Computed properties of Sr2Cu3Al6 (P-62m)

The starting structure is a calculated one from the Alexandria database (agm003349729).

Method
Structure relaxed by r2SCAN in our DFT code. Also run on that structure: the hybrid HSE06 (our DFT code) and the hybrid HSEsol+SOC (our DFT code). Relaxed separately: PBEsol (our DFT code).

Computing times, on virtual CPUs of a shared AMD EPYC server
Method | k-points | One run
r2SCAN (our DFT code) | 4×4×7 | 44 s on 1 CPU
r2SCAN (VASP) | 4×4×7 | not given
PBEsol (our DFT code) | 4×4×7 | 33 s on 1 CPU
v2-sregTM (VASP) | 4×4×7 | not given
r2SCAN+D3(BJ)-ATM (our DFT code) | 4×4×7 | 28 s on 1 CPU
HSE06 (our DFT code) | 4×4×7 | 98 s on 4 CPUs
HSEsol+SOC (our DFT code) | 4×4×7 | 5.7 min on 12 CPUs
One run is the wall time to compute the 11-atom cell from scratch, at fixed geometry with those k-points, plus any analysis of its bands, orbitals and charges, which differs between methods.

HSE06 tends to make a metal's bands too wide and its moments too large, so a GGA is often nearer to measurement. HSEsol+SOC tends to make a metal's bands too wide and its moments too large, so a GGA is often nearer to measurement. HSEsol is HSE06's screened hybrid on PBEsol in place of PBE. The density of states is a broadened average over interpolated bands, and can be 20% or more from the value at the Fermi level itself.

Structure
The crystal is hexagonal (P-62m). Its primitive cell in extended XYZ format, in Å:
11
Lattice="3.8908 6.7391 0 -7.7816 0 0 0 0 4.1777" pbc="T T T"
Al -6.251 0 0
Al 3.125 5.413 0
Al -0.766 1.326 0
Al -2.28 0 2.089
Al 1.14 1.975 2.089
Al -2.751 4.764 2.089
Cu -4.978 0 2.089
Cu 2.489 4.311 2.089
Cu -1.402 2.428 2.089
Sr 0 4.493 0
Sr -3.891 2.246 0

Properties
Property | Method and value
Formation energy (eV/atom) | r2SCAN gives −0.247, PBEsol gives −0.217
Volume per atom (Å³) | r2SCAN gives 19.92, PBEsol gives 19.49
Bulk modulus (GPa) | PBEsol gives 66
Density of states within 0.4 eV of E_F (states/eV per atom) | r2SCAN gives 0.38, HSE06 gives 0.32, PBEsol gives 0.43, HSEsol+SOC gives 0.32
Highest phonon at Γ (cm⁻¹) | PBEsol gives 347

It has no band gap in r2SCAN. It has none in HSE06 or HSEsol+SOC either. With 6×6×9 k-points in place of 4×4×7, r2SCAN gives a density of states within 0.4 eV of E_F of 0.42 states/eV per atom.

Stability
At 0 K, PBEsol finds no imaginary vibration at the zone centre.